Crystal record: LaY2NbO7 (Cmcm)

This crystal was modelled from La3NbO7 (Cmcm) by replacing 66.7% of the La by Y in an ordered pattern.

How was it computed?
The geometry is from PBEsol (VASP, 520 eV cutoff) under symmetry constraints. Single-point runs followed with the hybrid HSE06@PBE (GPAW). Values from the machine-learned potential SevenNet-0+D3(BJ) follow a separate relaxation.

Computing times, on virtual CPUs of a shared server
Method | k-points | One run
PBEsol (VASP) | 3×3×3 | not given
r2SCAN (Quantum ESPRESSO) | 3×3×3 | 5.6 min on 12 CPUs
HSE06@PBE (GPAW) | 2×2×2 | not given
SevenNet-0+D3(BJ) | n/a | under 1 s on 1 CPU
One run is the wall time to compute the 22-atom cell from scratch, at fixed geometry with those k-points, plus any analysis of its bands, orbitals and charges, which differs between methods.

Where are the atoms?
data_LaY2NbO7
_symmetry_space_group_name_H-M 'Cmcm'
_symmetry_Int_Tables_number 63
_cell_length_a 10.567
_cell_length_b 7.366
_cell_length_c 7.552
_cell_angle_alpha 90
_cell_angle_beta 90
_cell_angle_gamma 90
loop_
_atom_site_label
_atom_site_fract_x
_atom_site_fract_y
_atom_site_fract_z
O1 0 0.4214 0.25
O2 0.1403 0.0212 0.25
O3 0.3698 0.1897 0.0353
Nb1 0 0.5 0
Y1 0.2288 0.2879 0.25
La1 0 0 0

What does the calculation predict?
Band gap (eV): PBEsol gives 3.02, HSE06@PBE gives 4.99
Formation energy (eV/atom): PBEsol gives −3.472, SevenNet-0+D3(BJ) gives −3.396
Volume per atom (Å³): PBEsol gives 13.36, SevenNet-0+D3(BJ) gives 13.71
Bulk modulus (GPa): SevenNet-0+D3(BJ) gives 135
Harmonic-mean hole mass (m_e): PBEsol gives 1.92

In PBEsol the gap is indirect; the valence edge is mainly O p; the conduction edge is mainly Nb d.

What is known of its stability?
At 0 K, SevenNet-0+D3(BJ) finds no imaginary vibration at the zone centre.